Relaxed structures: BP

Films of BP with (110) faces were cut to different thicknesses. Each has the bulk's composition, and bare surfaces. The in-plane lattice was held at the bulk's, and all atoms relaxed.

The (110) surface of BP (F-43m), 6.4 Å film, relaxed in PBE (ABINIT):
8
Lattice="4.5468 0 0 0 3.2151 0 0 0 17.8224" pbc="T T F"
P 3.394 0 6.362
B 2.452 1.608 6.851
B 4.481 0 8.078
P 1.04 1.608 8.111
P 3.313 0 9.711
B 2.208 1.608 9.745
B 0.179 0 10.971
P 1.12 1.608 11.46

The (110) surface of BP (F-43m), 8.0 Å film, relaxed in PBE (ABINIT):
10
Lattice="4.5468 0 0 0 3.2151 0 0 0 19.4299" pbc="T T F"
P 3.414 0 6.356
B 2.474 1.608 6.846
B 4.485 0 8.093
P 1.048 1.608 8.099
P 3.354 0 9.715
B 2.221 1.608 9.715
B 4.485 0 11.337
P 1.048 1.608 11.331
B 2.474 1.608 12.584
P 3.414 0 13.074

The (110) surface of BP (F-43m), 9.6 Å film, relaxed in PBE (ABINIT):
12
Lattice="4.5468 0 0 0 3.2151 0 0 0 21.0374" pbc="T T F"
P 3.421 0 6.367
B 2.481 1.608 6.852
B 4.501 0 8.095
P 1.06 1.608 8.104
P 3.36 0 9.704
B 2.227 1.608 9.725
B 4.501 0 11.312
P 1.087 1.608 11.333
P 3.333 0 12.933
B 2.227 1.608 12.943
B 0.208 0 14.185
P 1.148 1.608 14.671

The (110) surface of BP (F-43m), 11.3 Å film, relaxed in PBE (ABINIT):
14
Lattice="4.5468 0 0 0 3.2151 0 0 0 22.6448" pbc="T T F"
P 3.43 0 6.364
B 2.49 1.608 6.85
B 4.507 0 8.095
P 1.067 1.608 8.103
P 3.369 0 9.706
B 2.236 1.608 9.723
B 4.499 0 11.322
P 1.088 1.608 11.322
P 3.369 0 12.939
B 2.236 1.608 12.922
B 4.507 0 14.549
P 1.067 1.608 14.542
B 2.49 1.608 15.795
P 3.43 0 16.281
